Computed properties of CoPt3 (Cmmm)

The starting structure is a calculated one from the Alexandria database (agm003163717).

Method
The geometry is from PBEsol (VASP, 500 eV cutoff) under symmetry constraints. Single-point runs followed with the hybrid HSE06 (our DFT code).

Computing times, on virtual CPUs of a shared AMD EPYC server
Method | k-points | One run
PBEsol (VASP) | 8×8×13 | not given
r2SCAN (our DFT code) | 8×8×13 | 52 s on 1 CPU
HSE06 (our DFT code) | 7×7×11 | 84 s on 6 CPUs
HISS (our DFT code) | 7×7×11 | 56 s on 6 CPUs
PBEsol+DMFT (w2dynamics) | 18×10×10 | not given
One run is the wall time to compute the 4-atom cell from scratch, at fixed geometry with those k-points, plus any analysis of its bands, orbitals and charges, which differs between methods. DMFT's k-points and times are for primitive cells, which can have fewer atoms, and one run covers its bands and all the iterations of its loop.

The anisotropy is the energy with the spins across an axis, as a mean over such directions, less that with them along it. Here that axis is the orthorhombic axis of 7.66 Å. It is the spin-orbit part alone, with no dipolar or shape energy, for a perfectly ordered crystal at 0 K, from the magnetic force theorem on a finer k-mesh than the one listed (in the first method, 15×15×24). In tests on 17 metals, PBEsol gave the measured sign for 16, but came within a factor of two for only 10. HSE06 tends to make a metal's bands too wide and its moments too large, so a GGA is often nearer to measurement. Bulk CoPt3 was computed with parallel spins. At its relaxed geometry under PBEsol, the lower of two antiparallel starts ends about 65 meV per magnetic atom higher, and no other order was tried.

Structure
The crystal is orthorhombic (Cmmm). Its primitive cell in extended XYZ format, in Å:
4
Lattice="2.7024 -3.8307 0 2.7024 3.8307 0 0 0 2.7248" pbc="T T T"
Co 0 0 0
Pt 2.702 0 0
Pt 1.351 1.915 1.362
Pt 1.351 -1.915 1.362

Properties
Formation energy (eV/atom): PBEsol gives −0.034
Spin moment per atom (μB): PBEsol gives 0.71, HSE06 gives 0.81
Volume per atom (Å³): PBEsol gives 14.10
Magnetocrystalline anisotropy (positive for an easy axis), in meV/atom: PBEsol gives 0.044

It has no band gap in PBEsol, and the states at the Fermi level are mainly Pt d and Co d. It has none in HSE06 or HISS either. With levels on about a quarter more k-points along each axis than its usual fine mesh, PBEsol gives a magnetocrystalline anisotropy (positive for an easy axis) of 0.001 meV/atom. r2SCAN in our DFT code disagrees on the magnetocrystalline anisotropy (positive for an easy axis), giving −0.298 meV/atom. LDA in our DFT code disagrees on the magnetocrystalline anisotropy (positive for an easy axis), giving 0.114 meV/atom. Dynamical mean-field theory (PBEsol+DMFT in w2dynamics; U = 7.3 eV and J = 0.88 eV on Co d) describes the paramagnet at 600 K. Such results depend on U and J. The paramagnet is a bad metal, in which d electrons of Co scatter too strongly to form quasiparticles, so it has no mass enhancement. It has unscreened d moments of up to 1.8 μB.

Experiment
The measured saturation moment per atom is 0.6 μB (Wiekhorst et al., 2003; on samples of about this composition whose sites are disordered; it includes the orbital moment), while PBEsol gives 0.71 μB.

Stability
At 0 K, PBEsol finds no imaginary vibration at the zone centre.